Relaxed structures: La2WMoC3

Films of La2WMoC3 with (010) faces were cut to different thicknesses. Each has the bulk's composition, and bare surfaces. Indices refer to the conventional cell of the ordered crystal (Cm). The in-plane lattice was held at the bulk's, and all atoms relaxed.

La2WMoC3 (Cm), relaxed in PBEsol:
{"group": "Cm", "cell": {"a": 12.42, "b": 3.409, "c": 5.941, "beta": 117.02}, "sites": [["C", "2a", 0.1034, 0.5, 0.8006], ["C", "2a", 0.3523, 0, 0.0804], ["C", "2a", 0.3575, 0.5, 0.5265], ["La", "2a", 0.0009, 0, 0.0026], ["La", "2a", 0.2077, 0, 0.6066], ["Mo", "2a", 0.2645, 0.5, 0.1204], ["W", "2a", 0.4422, 0, 0.4823]]}

The (010) surface of La2WMoC3 (Cm), 3.4 Å film, relaxed in r2SCAN:
14
Lattice="11.1264 0.0069 0 -0.1573 6.0107 0 0 0 14.7044" pbc="T T F"
La 5.978 2.898 5.879
La 2.56 5.503 5.966
C 4.369 1.202 6.787
C 7.332 1.054 6.958
C 1.432 1.346 7.097
Mo 8.45 5.384 7.149
W 0.181 3.013 7.255
W 5.823 0.011 7.45
Mo 2.966 2.375 7.555
C 6.917 4.355 7.607
C 1.69 4.056 7.746
C 9.854 4.211 7.918
La 8.202 2.501 8.738
La 0.336 5.9 8.825

The (010) surface of La2WMoC3 (Cm), 3.4 Å film, relaxed in PBEsol:
14
Lattice="11.0679 -0.0003 0 -0.1603 5.9392 0 0 0 14.7044" pbc="T T F"
La 5.92 2.873 5.918
La 2.573 5.421 6.005
C 4.344 1.189 6.817
C 7.296 1.046 6.929
C 1.422 1.314 7.069
Mo 8.393 5.321 7.125
W 0.182 2.972 7.227
W 5.796 0.002 7.478
Mo 2.939 2.352 7.579
C 6.876 4.284 7.635
C 1.682 4.016 7.775
C 9.798 4.159 7.887
La 8.187 2.452 8.7
La 0.306 5.843 8.787

The (010) surface of La2WMoC3 (Cm), 5.1 Å film, relaxed in r2SCAN:
21
Lattice="11.1264 0.0069 0 -0.1573 6.0107 0 0 0 16.4088" pbc="T T F"
La 5.784 2.811 6.386
La 2.892 5.69 6.4
C 9.846 4.189 6.522
C 7.083 0.721 6.685
C 1.673 1.668 6.67
Mo 8.034 5.014 6.739
W 0.472 3.333 6.951
La 11.024 0.124 8.204
C 4.37 1.165 8.204
La 8.726 2.229 8.204
Mo 2.73 2.403 8.204
C 6.925 4.031 8.204
C 1.784 4.415 8.204
W 5.876 6.002 8.204
W 0.472 3.333 9.458
C 7.083 0.721 9.724
C 1.673 1.668 9.739
Mo 8.034 5.014 9.67
C 9.846 4.189 9.887
La 5.784 2.811 10.023
La 2.892 5.69 10.009

The (010) surface of La2WMoC3 (Cm), 5.1 Å film, relaxed in PBEsol:
21
Lattice="11.0679 -0.0003 0 -0.1603 5.9392 0 0 0 16.4088" pbc="T T F"
La 5.711 2.751 6.415
La 2.892 5.616 6.42
C 9.789 4.144 6.551
C 7.052 0.719 6.7
C 1.663 1.64 6.689
Mo 7.987 4.944 6.789
W 0.481 3.309 6.952
La 10.998 0.142 8.204
C 4.352 1.159 8.204
La 8.682 2.188 8.204
Mo 2.729 2.392 8.204
C 6.849 3.934 8.204
C 1.778 4.387 8.204
W 5.828 5.902 8.204
W 0.481 3.309 9.457
Mo 7.987 4.944 9.62
C 7.052 0.719 9.708
C 1.663 1.64 9.72
C 9.789 4.144 9.858
La 5.711 2.751 9.994
La 2.892 5.616 9.988

The (010) surface of La2WMoC3 (Cm), 6.8 Å film, relaxed in r2SCAN:
28
Lattice="11.1264 0.0069 0 -0.1573 6.0107 0 0 0 18.1132" pbc="T T F"
La 5.746 2.889 6.41
La 2.848 5.537 6.397
C 9.87 4.195 6.512
C 7.182 0.891 6.712
C 1.564 1.495 6.69
W 0.511 3.243 6.746
Mo 8.083 5.151 6.706
C 4.381 1.176 8.021
La 11.064 0.029 8.136
La 8.789 2.397 8.157
C 1.545 4.1 8.213
C 7.023 4.325 8.199
W 6.159 0.224 8.262
Mo 2.608 2.153 8.251
C 7.187 1.098 9.9
C 1.538 1.317 9.914
W 0.518 3.226 9.851
Mo 8.092 5.162 9.862
La 5.422 3.031 9.977
La 3.148 5.399 9.956
C 9.866 4.185 10.092
W 6.153 0.241 11.368
Mo 2.599 2.142 11.407
C 1.54 3.893 11.401
C 7.049 4.504 11.423
C 4.385 1.186 11.601
La 8.49 2.535 11.716
La 0.104 5.891 11.704

The (010) surface of La2WMoC3 (Cm), 6.8 Å film, relaxed in PBEsol:
28
Lattice="11.0679 -0.0003 0 -0.1603 5.9392 0 0 0 18.1132" pbc="T T F"
La 5.695 2.864 6.466
C 9.808 4.143 6.544
La 2.849 5.446 6.456
C 7.131 0.88 6.73
C 1.57 1.468 6.714
Mo 8.025 5.084 6.742
W 0.508 3.203 6.777
C 4.355 1.166 8.042
La 11.009 0.031 8.128
La 8.742 2.35 8.15
C 1.56 4.075 8.235
C 6.972 4.246 8.232
W 6.116 0.209 8.293
Mo 2.603 2.141 8.272
W 0.501 3.179 9.82
Mo 8.057 5.111 9.841
C 7.174 1.105 9.878
C 1.518 1.276 9.881
La 5.395 3.001 9.985
La 3.127 5.32 9.963
C 9.809 4.135 10.071
W 6.122 0.233 11.336
Mo 2.571 2.114 11.371
C 1.517 3.849 11.383
C 7.024 4.437 11.399
C 4.354 1.174 11.569
La 0.081 5.834 11.647
La 8.464 2.476 11.657

The (010) surface of La2WMoC3 (Cm), 8.5 Å film, relaxed in r2SCAN:
35
Lattice="11.1264 0.0069 0 -0.1573 6.0107 0 0 0 19.8176" pbc="T T F"
La 5.738 2.847 6.38
La 2.845 5.539 6.383
C 9.875 4.215 6.52
C 7.183 0.86 6.717
C 1.566 1.527 6.693
W 0.51 3.269 6.743
Mo 8.076 5.139 6.706
C 4.388 1.175 8.011
La 11.05 0.063 8.13
La 8.811 2.363 8.13
Mo 2.619 2.216 8.224
C 1.543 4.18 8.197
C 7.021 4.242 8.159
W 6.14 0.158 8.254
C 7.073 0.93 9.909
C 1.648 1.484 9.909
La 5.5 3.001 9.909
W 0.586 3.345 9.909
C 9.866 4.179 9.909
Mo 8.051 5.045 9.909
La 3.076 5.446 9.909
W 6.14 0.158 11.564
Mo 2.619 2.216 11.593
C 1.543 4.18 11.621
La 11.05 0.063 11.687
La 8.811 2.363 11.687
C 7.021 4.242 11.658
C 4.388 1.175 11.807
C 7.183 0.86 13.1
C 1.566 1.527 13.125
W 0.51 3.269 13.074
Mo 8.076 5.139 13.112
C 9.875 4.215 13.298
La 5.738 2.847 13.438
La 2.845 5.539 13.435

The (010) surface of La2WMoC3 (Cm), 8.5 Å film, relaxed in PBEsol:
35
Lattice="11.0679 -0.0003 0 -0.1603 5.9392 0 0 0 19.8176" pbc="T T F"
La 5.695 2.826 6.435
La 2.843 5.458 6.44
C 9.815 4.16 6.582
C 7.139 0.858 6.748
C 1.566 1.494 6.732
W 0.506 3.228 6.789
Mo 8.025 5.067 6.752
C 4.36 1.164 8.029
La 10.997 0.069 8.157
La 8.761 2.315 8.159
C 1.553 4.151 8.226
C 6.97 4.162 8.2
W 6.101 0.142 8.278
Mo 2.611 2.201 8.255
C 7.062 0.93 9.909
C 1.623 1.446 9.909
La 5.457 2.948 9.909
W 0.574 3.303 9.909
C 9.806 4.132 9.909
Mo 7.998 4.986 9.909
La 3.069 5.381 9.909
W 6.101 0.142 11.54
Mo 2.611 2.201 11.563
C 1.553 4.151 11.591
C 6.97 4.162 11.618
La 10.997 0.069 11.66
La 8.761 2.315 11.659
C 4.36 1.164 11.789
W 0.506 3.228 13.028
C 7.139 0.858 13.069
C 1.566 1.494 13.086
Mo 8.025 5.067 13.065
C 9.815 4.16 13.235
La 5.695 2.826 13.383
La 2.843 5.458 13.377
